Relaxed structures: Ca2SiS4

In Ca2SiS4, every S atom was replaced by O, Se or Te. Each began in the structure of Ca2SiS4, and the atoms and the lattice relaxed within its symmetry.

Ca2SiO4 (P21/m), relaxed in PBEsol (VASP):
{"group": "P2_1/m", "cell": {"a": 5.363, "b": 5.566, "c": 6.399, "beta": 108.71}, "sites": [["Ca", "2e", 0.1827, 0.25, 0.0311], ["Ca", "2e", 0.2857, 0.25, 0.5702], ["O", "2e", 0.4257, 0.75, 0.0662], ["O", "2e", 0.454, 0.75, 0.6534], ["O", "4f", 0.0505, 0.5207, 0.7465], ["Si", "2e", 0.2567, 0.75, 0.8026]]}

Ca2SiO4 (P21/m), relaxed in r2SCAN (VASP):
{"group": "P2_1/m", "cell": {"a": 5.373, "b": 5.577, "c": 6.441, "beta": 108.74}, "sites": [["Ca", "2e", 0.1833, 0.25, 0.031], ["Ca", "2e", 0.2881, 0.25, 0.5708], ["O", "2e", 0.4202, 0.75, 0.0624], ["O", "2e", 0.4504, 0.75, 0.6545], ["O", "4f", 0.0505, 0.5216, 0.7459], ["Si", "2e", 0.2538, 0.75, 0.8014]]}

Ca2SiSe4 (P21/m), unstable to distortion according to a learned potential, relaxed in PBEsol (VASP):
{"group": "P2_1/m", "cell": {"a": 6.689, "b": 6.829, "c": 7.918, "beta": 107.34}, "sites": [["Ca", "2e", 0.2318, 0.25, 0.0582], ["Ca", "2e", 0.2394, 0.25, 0.5592], ["Se", "2e", 0.4179, 0.75, 0.0973], ["Se", "2e", 0.421, 0.75, 0.6111], ["Se", "4f", 0.0037, 0.0041, 0.7472], ["Si", "2e", 0.2352, 0.75, 0.8075]]}

Ca2SiSe4 (P21/m), unstable to distortion according to a learned potential, relaxed in r2SCAN (VASP):
{"group": "P2_1/m", "cell": {"a": 6.764, "b": 6.954, "c": 8.009, "beta": 107.32}, "sites": [["Ca", "2e", 0.2275, 0.25, 0.0561], ["Ca", "2e", 0.2428, 0.25, 0.5604], ["Se", "2e", 0.4181, 0.75, 0.0923], ["Se", "2e", 0.4253, 0.75, 0.6171], ["Se", "4f", 0.0097, 0.5002, 0.7473], ["Si", "2e", 0.2375, 0.75, 0.8073]]}

Ca2SiTe4 (P21/m), unstable to distortion according to a learned potential, relaxed in PBEsol (VASP):
{"group": "P2_1/m", "cell": {"a": 7.196, "b": 7.451, "c": 8.373, "beta": 106.85}, "sites": [["Ca", "2e", 0.2158, 0.25, 0.5507], ["Ca", "2e", 0.2458, 0.25, 0.0649], ["Si", "2e", 0.2401, 0.75, 0.8127], ["Te", "2e", 0.4139, 0.75, 0.5938], ["Te", "2e", 0.4249, 0.75, 0.1159], ["Te", "4f", 0.0005, 0.0053, 0.7544]]}

Ca2SiTe4 (P21/m), unstable to distortion according to a learned potential, relaxed in r2SCAN (VASP):
{"group": "P2_1/m", "cell": {"a": 7.32, "b": 7.618, "c": 8.52, "beta": 106.94}, "sites": [["Ca", "2e", 0.2212, 0.25, 0.5531], ["Ca", "2e", 0.2389, 0.25, 0.0619], ["Si", "2e", 0.2416, 0.75, 0.8112], ["Te", "2e", 0.421, 0.75, 0.6033], ["Te", "2e", 0.4258, 0.75, 0.1073], ["Te", "4f", 0.0065, 0.0008, 0.7524]]}

Ca2SiSe4 (P21/m), held on the lattice of Ca2SiS4, relaxed in HSE06 (VASP):
{"group": "P2_1/m", "cell": {"a": 6.449, "b": 6.6, "c": 7.727, "beta": 107.56}, "sites": [["Ca", "2e", 0.2323, 0.25, 0.0584], ["Ca", "2e", 0.2437, 0.25, 0.5609], ["Se", "2e", 0.4136, 0.75, 0.0998], ["Se", "2e", 0.4159, 0.75, 0.6063], ["Se", "4f", 0.0051, 0.5078, 0.2547], ["Si", "2e", 0.2301, 0.75, 0.8061]]}

Ca2SiSe4 (P21/m), held on the lattice of Ca2SiS4, relaxed in PBEsol (VASP):
{"group": "P2_1/m", "cell": {"a": 6.374, "b": 6.483, "c": 7.644, "beta": 107.7}, "sites": [["Ca", "2e", 0.2349, 0.25, 0.0594], ["Ca", "2e", 0.2386, 0.25, 0.5594], ["Se", "2e", 0.414, 0.75, 0.6006], ["Se", "2e", 0.4154, 0.75, 0.106], ["Se", "4f", 0.011, 0.5117, 0.2545], ["Si", "2e", 0.2299, 0.75, 0.8068]]}

Ca2SiSe4 (P21/m), held on the lattice of Ca2SiS4, relaxed in r2SCAN (VASP):
{"group": "P2_1/m", "cell": {"a": 6.443, "b": 6.594, "c": 7.718, "beta": 107.59}, "sites": [["Ca", "2e", 0.2315, 0.25, 0.0581], ["Ca", "2e", 0.2443, 0.25, 0.5611], ["Se", "2e", 0.4142, 0.75, 0.1004], ["Se", "2e", 0.4167, 0.75, 0.6062], ["Se", "4f", 0.0059, 0.5083, 0.2551], ["Si", "2e", 0.2298, 0.75, 0.8059]]}
